Relaxed structures: MgBC

The amount of Cl in MgBC was varied, by putting it in place of one B atom in cells of 36, 24 and 12 atoms. In each cell the atoms and the lattice relaxed.

Cl substituting for B in MgBC (P-6m2), 8.33% Cl, relaxed in PBEsol (VASP):
36
Lattice="-2.8948 5.1918 3.6519 -2.8949 -5.1919 3.6519 5.7821 0 3.6457" pbc="T T T"
Mg -0.014 0.05 0.262
C 1.653 0.54 1.833
Mg 0.012 0.05 3.372
Mg -1.346 -2.618 3.604
Mg 2.89 -0.061 3.64
Mg -1.55 2.573 3.682
Mg 1.538 2.583 3.723
B 4.217 -1.022 5.446
B 1.381 -0.914 5.423
B -1.413 -0.646 5.434
C 4.128 0.54 5.447
C 1.398 0.802 5.439
B 0.038 1.705 5.431
B -0.011 -3.637 5.473
B 2.848 -3.487 5.501
Cl -2.893 -2.804 5.47
C 2.791 -1.851 5.468
C -0.092 -1.716 5.458
C -2.896 -1.1 5.469
C -1.399 0.967 5.451
B 2.897 1.555 5.46
B -2.896 1.721 5.469
C 0.094 3.341 5.465
C -2.896 3.379 5.469
B -1.331 4.17 5.486
B 1.504 4.278 5.51
Mg 1.349 -2.609 7.211
Mg 2.864 -0.002 7.2
Mg -0.005 0.022 7.292
Mg -1.453 2.564 7.316
Mg 1.443 2.564 7.269
Mg -2.873 -0.002 7.383
C 0.083 -1.717 9.126
C -1.407 0.802 9.145
C 1.39 0.966 9.133
B 1.404 -0.646 9.15

Cl substituting for B in MgBC (P-6m2), 12.5% Cl, relaxed in PBEsol (VASP):
{"group": "P-6m2", "cell": {"a": 5.586, "c": 11.141}, "sites": [["B", "1b", 0, 0, 0.5], ["B", "3j", 0.5065, 0.0129, 0], ["B", "3k", 0.0075, 0.5038, 0.5], ["C", "1e", "2/3", "1/3", 0], ["C", "1f", "2/3", "1/3", 0.5], ["C", "3j", 0.1903, 0.3807, 0], ["C", "3k", 0.1665, 0.333, 0.5], ["Cl", "1a", 0, 0, 0], ["Mg", "2h", "1/3", "2/3", 0.1752], ["Mg", "6n", 0.3326, 0.1663, 0.3279]]}

Cl substituting for B in MgBC (P-6m2), 25% Cl, relaxed in PBEsol (VASP):
12
Lattice="-3.1505 0.4314 -5.1965 2.4796 0.6018 -4.7531 2.6688 -4.6275 0.808" pbc="T T T"
C -0.519 -0.602 -7.669
Mg 2.395 -1.967 -7.046
Mg 0.206 0.173 -5.625
Mg -2.714 0.103 -5.3
Cl 1.116 -2.331 -4.909
Mg -1.398 -2.181 -4.898
B -1.552 -0.428 -3.263
C 3.969 -3.492 -2.909
B 1.305 -0.186 -2.825
B 2.721 -2.641 -2.395
C -0.215 -0.411 -2.27
C 1.671 -3.681 -1.698
